Relaxed structures: TaMoS2Se2

One point defect at a time was put into TaMoS2Se2: Se-on-S antisite (next to 3 Ta); Se-on-Mo antisite. The perfect cell has 24 atoms. Its lattice was held, and the atoms relaxed.

A neutral Se-on-S antisite (next to 3 Ta) in TaMoS2Se2 (P3m1), 24-atom cell, relaxed in PBE+D3(BJ) (VASP):
{"group": "P3m1", "cell": {"a": 6.58, "c": 12.318}, "sites": [["Mo", "1a", 0, 0, 0.255], ["Mo", "3d", 0.0001, 0.5001, 0.2555], ["S", "1b", "1/3", "2/3", 0.377], ["S", "3d", 0.0009, 0.5005, 0.8799], ["S", "3d", 0.3329, 0.1664, 0.377], ["Se", "1a", 0, 0, 0.6155], ["Se", "1a", 0, 0, 0.892], ["Se", "1b", "1/3", "2/3", 0.1184], ["Se", "3d", 0.0007, 0.5004, 0.6113], ["Se", "3d", 0.3343, 0.1671, 0.1187], ["Ta", "1b", "1/3", "2/3", 0.7538], ["Ta", "3d", 0.3398, 0.1699, 0.7537]]}

A neutral Se-on-Mo antisite in TaMoS2Se2 (P3m1), 24-atom cell, relaxed in PBE+D3(BJ) (VASP):
24
Lattice="6.5799 0 0 -3.2899 5.6984 0 0 0 12.3177" pbc="T T T"
Se 1.738 0.901 1.411
Se 4.813 0.901 1.411
Se 3.276 3.647 1.38
Se -0.014 3.744 1.47
Mo 1.692 2.788 3.133
Mo 4.859 2.788 3.133
Se -0.014 0.659 3.238
Mo -0.014 5.646 3.163
S -0.014 3.754 4.631
S 3.276 3.772 4.555
S 1.795 0.952 4.75
S 4.756 0.952 4.75
Se 3.276 0.001 7.593
Se 6.566 0.001 7.587
Se 1.631 2.852 7.572
Se 4.92 2.852 7.572
Ta 1.623 0.962 9.332
Ta 4.928 0.962 9.332
Ta -0.014 3.789 9.326
Ta 3.276 3.789 9.325
S 1.631 2.854 10.881
S 4.92 2.854 10.881
S -0.014 5.692 10.873
S 3.276 5.69 10.872
